Computed properties of Ca8Pd6CuAg (Fmm2)

This crystal was built from Ca4Pd3Cu (Pmm2) by replacing 50% of the Cu by Ag in an ordered pattern.

How was it computed?
We optimised the atoms and lattice with plane-wave r2SCAN in VASP, keeping the symmetry. For comparison we relaxed it with PBEsol (VASP) and the machine-learned potential PET-OMAD-S.

Computing times, on virtual CPUs of a shared Intel Xeon server
Method | k-points | One run
r2SCAN (VASP) | 6×6×6 | 9.1 min on 16 CPUs
PBEsol (VASP) | 6×6×6 | 2.9 min on 12 CPUs
PET-OMAD-S | n/a | under 1 s on 1 CPU
One run is the wall time to compute the 16-atom cell from scratch, at fixed geometry with those k-points, plus any analysis of its bands, orbitals and charges, which differs between methods.

The density of states is a broadened average over interpolated bands, and can be 20% or more from the value at the Fermi level itself.

Where are the atoms?
The crystal is orthorhombic (Fmm2). Its primitive cell in POSCAR format:
Ca8Pd6CuAg
1.0
-3.9718 4.4128 0
-3.9718 -4.4128 0
3.9718 0 10.865
Ca Ag Cu Pd
8 1 1 6
Direct
0.9992 0.9992 0.9984
0.4992 0.4992 0.9984
0.3936 0.8936 0.2894
0.8959 0.3959 0.2894
0 0.0036 0.5036
0.5036 0.5 0.5036
0.3886 0.8886 0.7773
0.8863 0.3863 0.7725
0.0344 0.5344 0.0689
0.5393 0.0393 0.0785
0.3601 0.3601 0.7201
0.8601 0.8601 0.7201
0.5284 0.0284 0.5641
0.0357 0.5357 0.5641
0.8459 0.865 0.2109
0.365 0.3459 0.2109

What is known of its stability?
At 0 K, PET-OMAD-S finds no imaginary vibration in a supercell of 64 atoms.

What does the calculation predict?
Method | Formation energy (eV/atom) | Volume per atom (Å³) | Bulk modulus (GPa) | Density of states within 0.4 eV of E_F (states/eV per atom)
r2SCAN | −0.573 | 23.80 | n/a | 0.34
PBEsol | −0.526 | 23.00 | n/a | 0.37
PET-OMAD-S | −0.530 | 22.95 | 48 | n/a

It has no band gap in r2SCAN.